Relaxed structures: MgCu

In MgCu, every Mg atom was replaced by Zn or Cd. Each began in the structure of MgCu, and the atoms and the lattice relaxed within its symmetry.

MgCu (P4mm), relaxed in PBE+D3 (VASP):
{"group": "P4mm", "cell": {"a": 3.08, "c": 9.641}, "sites": [["Cu", "1a", 0, 0, 0.9688], ["Cu", "1b", 0.5, 0.5, 0.5202], ["Cu", "1b", 0.5, 0.5, 0.8421], ["Mg", "1a", 0, 0, 0.3582], ["Mg", "1a", 0, 0, 0.6817], ["Mg", "1b", 0.5, 0.5, 0.1291]]}

MgCu (P4mm), relaxed in vdW-DF2 (SIESTA):
{"group": "P4mm", "cell": {"a": 3.193, "c": 9.79}, "sites": [["Cu", "1a", 0, 0, 0.9737], ["Cu", "1b", 0.5, 0.5, 0.5179], ["Cu", "1b", 0.5, 0.5, 0.84], ["Mg", "1a", 0, 0, 0.356], ["Mg", "1a", 0, 0, 0.6808], ["Mg", "1b", 0.5, 0.5, 0.1315]]}

ZnCu (P4mm), unstable to distortion according to a learned potential, relaxed in PBEsol (Quantum ESPRESSO):
{"group": "P4mm", "cell": {"a": 2.98, "c": 8.322}, "sites": [["Cu", "1a", 0, 0, 0.995], ["Cu", "1b", 0.5, 0.5, 0.5046], ["Cu", "1b", 0.5, 0.5, 0.8341], ["Zn", "1a", 0, 0, 0.339], ["Zn", "1a", 0, 0, 0.6728], ["Zn", "1b", 0.5, 0.5, 0.1545]]}

ZnCu (P4mm), unstable to distortion according to a learned potential, relaxed in PBE+D3 (VASP):
{"group": "P4mm", "cell": {"a": 2.998, "c": 8.299}, "sites": [["Cu", "1a", 0, 0, 0.9947], ["Cu", "1b", 0.5, 0.5, 0.5048], ["Cu", "1b", 0.5, 0.5, 0.8341], ["Zn", "1a", 0, 0, 0.3389], ["Zn", "1a", 0, 0, 0.6728], ["Zn", "1b", 0.5, 0.5, 0.1548]]}

ZnCu (P4mm), unstable to distortion according to a learned potential, relaxed in vdW-DF2 (SIESTA):
{"group": "P4mm", "cell": {"a": 3.108, "c": 8.699}, "sites": [["Cu", "1a", 0, 0, 0.9962], ["Cu", "1b", 0.5, 0.5, 0.5037], ["Cu", "1b", 0.5, 0.5, 0.8341], ["Zn", "1a", 0, 0, 0.3374], ["Zn", "1a", 0, 0, 0.6726], ["Zn", "1b", 0.5, 0.5, 0.156]]}

CdCu (P4mm), relaxed in PBEsol (Quantum ESPRESSO) (doubtful):
{"group": "P4mm", "cell": {"a": 3.047, "c": 10.009}, "sites": [["Cd", "1a", 0, 0, 0.3511], ["Cd", "1a", 0, 0, 0.6825], ["Cd", "1b", 0.5, 0.5, 0.1338], ["Cu", "1a", 0, 0, 0.9684], ["Cu", "1b", 0.5, 0.5, 0.517], ["Cu", "1b", 0.5, 0.5, 0.8473]]}

CdCu (P4mm), relaxed in PBE+D3 (VASP):
{"group": "P4mm", "cell": {"a": 3.062, "c": 10.11}, "sites": [["Cd", "1a", 0, 0, 0.3505], ["Cd", "1a", 0, 0, 0.6832], ["Cd", "1b", 0.5, 0.5, 0.1334], ["Cu", "1a", 0, 0, 0.9679], ["Cu", "1b", 0.5, 0.5, 0.5169], ["Cu", "1b", 0.5, 0.5, 0.8481]]}

CdCu (P4mm), relaxed in vdW-DF2 (SIESTA):
{"group": "P4mm", "cell": {"a": 3.184, "c": 10.803}, "sites": [["Cd", "1a", 0, 0, 0.3542], ["Cd", "1a", 0, 0, 0.6836], ["Cd", "1b", 0.5, 0.5, 0.1304], ["Cu", "1a", 0, 0, 0.9638], ["Cu", "1b", 0.5, 0.5, 0.5203], ["Cu", "1b", 0.5, 0.5, 0.8478]]}

ZnCu (P4mm), held on the lattice of MgCu, relaxed in PBEsol (Quantum ESPRESSO):
{"group": "P4mm", "cell": {"a": 3.084, "c": 9.75}, "sites": [["Cu", "1a", 0, 0, 0.9706], ["Cu", "1b", 0.5, 0.5, 0.5274], ["Cu", "1b", 0.5, 0.5, 0.8273], ["Zn", "1a", 0, 0, 0.3733], ["Zn", "1a", 0, 0, 0.6836], ["Zn", "1b", 0.5, 0.5, 0.1177]]}

ZnCu (P4mm), held on the lattice of MgCu, relaxed in PBE+D3 (VASP):
{"group": "P4mm", "cell": {"a": 3.079, "c": 9.642}, "sites": [["Cu", "1a", 0, 0, 0.9786], ["Cu", "1b", 0.5, 0.5, 0.5191], ["Cu", "1b", 0.5, 0.5, 0.8316], ["Zn", "1a", 0, 0, 0.3557], ["Zn", "1a", 0, 0, 0.6813], ["Zn", "1b", 0.5, 0.5, 0.1337]]}

ZnCu (P4mm), held on the lattice of MgCu, relaxed in vdW-DF2 (SIESTA):
{"group": "P4mm", "cell": {"a": 3.191, "c": 9.82}, "sites": [["Cu", "1a", 0, 0, 0.9795], ["Cu", "1b", 0.5, 0.5, 0.5178], ["Cu", "1b", 0.5, 0.5, 0.8315], ["Zn", "1a", 0, 0, 0.3503], ["Zn", "1a", 0, 0, 0.6791], ["Zn", "1b", 0.5, 0.5, 0.1419]]}
